Tetragonal Y2Sc2CAs2 from first principles

Y2Sc2CAs2 was modelled from Y2Sc2CSb2 (I4/mmm) by replacing Sb by As.

r2SCAN: meta-GGA DFT (our DFT code), gave the structure
PBEsol: plane-wave DFT (our DFT code), relaxed for itself

Computing times, on virtual CPUs of a shared AMD EPYC server
Method | k-points | One run
r2SCAN (our DFT code) | 9×9×9 | 61 s on 1 CPU
PBEsol (our DFT code) | 9×9×9 | 44 s on 1 CPU
SCAN (VASP) | 9×9×9 | not given
OFR2 (VASP) | 9×9×9 | not given
HSE06 (our DFT code) | 9×9×9 | 51 s on 12 CPUs
One run is the wall time to compute the 7-atom cell from scratch, at fixed geometry with those k-points, plus any analysis of its bands, orbitals and charges, which differs between methods.

The formation energy's elemental references include diamond-cubic C. The resistivity is only the part that phonons cause in a perfect, ordered crystal, by the Boltzmann equation with harmonic phonons and no thermal expansion. In tests, half of 74 compounds measured 1.1 to 2 times r2SCAN's value, or 1.2 to 2.1 times PBEsol's, in part from their defects. A quarter measured more, carbides often several times as much, and a few about a third less than was computed. With a mean free path under about 3 nm a real metal's resistivity begins to saturate. That is left out, and may be why PBEsol puts titanium's and vanadium's about 25% high. Vanadium's is 60% high in r2SCAN, which makes its coupling too strong. The mean over directions is the inverse of the mean conductivity, and is near a polycrystal's value.

{"space_group": "I4/mmm (No. 139)", "abc_angstrom": [4.347, 4.347, 14.946], "angles": [90, 90, 90], "sites": [["C", "2a", 0, 0, 0], ["Sc", "4c", 0, 0.5, 0], ["Y", "4e", 0, 0, 0.1678], ["As", "4e", 0, 0, 0.3655]]}

Property | Method and value
Formation energy (eV/atom) | r2SCAN gives −1.254, PBEsol gives −1.113
Volume per atom (Å³) | r2SCAN gives 20.17, PBEsol gives 19.58
Resistivity from phonons at 300 K (mean over directions), in μΩ cm | PBEsol gives 97
Bulk modulus (GPa) | PBEsol gives 98

It has no band gap in r2SCAN, and the states at the Fermi level are mainly Y d and Sc d. It has none in HSE06 either.

At 0 K, r2SCAN finds no imaginary vibration in a supercell of 189 atoms, though the machine-learned potential PET-OMAD-S finds a vibration that is very soft or unstable.